Orthorhombic Au3Cu2In from first principles

The starting structure is a calculated one from the Alexandria database (agm005713400).

The geometry is from r2SCAN (our DFT code, 500 eV cutoff) under symmetry constraints. Single-point runs followed with the hybrid HSE06 (our DFT code). Values from PBEsol (our DFT code) and the machine-learned potential MACE-MPA-0 follow a separate relaxation.

Computing times, on virtual CPUs of a shared AMD EPYC server
Method | k-points | One run
r2SCAN (our DFT code) | 8×8×5 | 2.3 min on 1 CPU
r2SCAN (VASP) | 8×8×5 | not given
PBEsol (our DFT code) | 8×8×5 | 1.7 min on 1 CPU
TASK (VASP) | 8×8×5 | not given
r2SCAN+SOC (our DFT code) | 8×8×5 | 1.8 min on 4 CPUs
HSE06 (our DFT code) | 8×8×5 | 81 s on 16 CPUs
MACE-MPA-0 | n/a | under 1 s on 1 CPU
One run is the wall time to compute the 12-atom cell from scratch, at fixed geometry with those k-points, plus any analysis of its bands, orbitals and charges, which differs between methods.

HSE06 tends to make a metal's bands too wide and its moments too large, so a GGA is often nearer to measurement. The density of states is a broadened average over interpolated bands, and can be 20% or more from the value at the Fermi level itself.

The crystal is orthorhombic (Cmmm). Its primitive cell in fractional coordinates:
a, b, c = 6.889, 6.889, 6.845 Å; α, β, γ = 90°, 90°, 143.29°
Cu 0 0 0
Cu 0 0 0.5
Cu 0.6728 0.3272 0
Cu 0.3272 0.6728 0
In 0.6566 0.3434 0.5
In 0.3434 0.6566 0.5
Au 0.5 0.5 0.2189
Au 0.5 0.5 0.7811
Au 0.8381 0.1619 0.2305
Au 0.1619 0.8381 0.7695
Au 0.1619 0.8381 0.2305
Au 0.8381 0.1619 0.7695

Property | r2SCAN | HSE06 | PBEsol | MACE-MPA-0
Formation energy (eV/atom) | −0.085 | n/a | −0.079 | −0.071
Volume per atom (Å³) | 16.19 | n/a | 15.82 | 16.76
Density of states within 0.4 eV of E_F (states/eV per atom) | 0.28 | 0.24 | 0.29 | n/a
Highest phonon at Γ (cm⁻¹) | n/a | n/a | 193 | 174

It has no band gap in r2SCAN. It has none in HSE06 either.

At 0 K, PBEsol finds almost no stiffness against one strain.